Computed properties of Cd4HgS3Te2 (Cm)

The starting structure is that of CdS (F-43m), with 2/5 of the S replaced by Te and 1/5 of the Cd replaced by Hg in one ordered arrangement.

HSE06: hybrid DFT (our DFT code), gave the structure
r2SCAN: meta-GGA DFT (our DFT code), relaxed for itself
PET-OMat-S: machine-learned potential, relaxed for itself

Computing times, on virtual CPUs of a shared AMD EPYC server
Method | k-points | One run
HSE06 (our DFT code) | 6×6×6 | 2.6 min on 12 CPUs
r2SCAN (our DFT code) | 6×6×6 | 3.1 min on 2 CPUs
SCAN+rVV10 (VASP) | 6×6×6 | not given
r2SCAN+D4 (our DFT code) | 6×6×6 | 1.8 min on 2 CPUs
HISS (our DFT code) | 4×4×4 | 1.8 min on 4 CPUs
PET-OMat-S | n/a | under 1 s on 1 CPU
One run is the wall time to compute the 10-atom cell from scratch, at fixed geometry with those k-points, plus any analysis of its bands, orbitals and charges, which differs between methods. Semilocal runs correct the energies, forces and stresses of HISS (our DFT code) for a coarse k-mesh, and a single run's time leaves them out.

Spin-orbit coupling is left out of the properties listed below, though the crystal holds Hg and Te. The formation energy's elemental references include the S8 molecule.

The crystal is monoclinic (Cm). Its primitive cell in extended XYZ format, in Å:
10
Lattice="0 -4.3584 0 -7.223 2.1792 0.0177 -1.9473 2.1792 -9.2259" pbc="T T T"
S -8.479 2.179 -7.905
S -5.325 0 -5.921
S -5.896 -2.179 -2.302
Cd -7.004 -2.179 0.003
Cd -6.047 2.179 -7.111
Cd -2.764 0 -5.843
Cd -6.401 0 -3.588
Te -1.942 -2.179 -4.28
Te -2.603 0 -0.289
Hg -3.347 -2.179 -1.872

At 0 K, PBEsol in our DFT code finds no imaginary vibration at the zone centre.

Property | HSE06 | r2SCAN | PET-OMat-S
Band gap (eV) | 0.97 | 0.57 | n/a
Formation energy (eV/atom) | −0.606 | −0.608 | −0.474
Volume per atom (Å³) | 29.06 | 28.98 | 29.95
Bulk modulus (GPa) | n/a | n/a | 44
Harmonic-mean electron mass (m_e) | n/a | 0.089 | n/a
Shear modulus (GPa) | n/a | n/a | 16

In HSE06 the gap is direct. PBEsol in our DFT code disagrees on the band gap, giving 0.11 eV. Local-orbital BLYP in the program SIESTA disagrees on the band gap, giving 0.23 eV.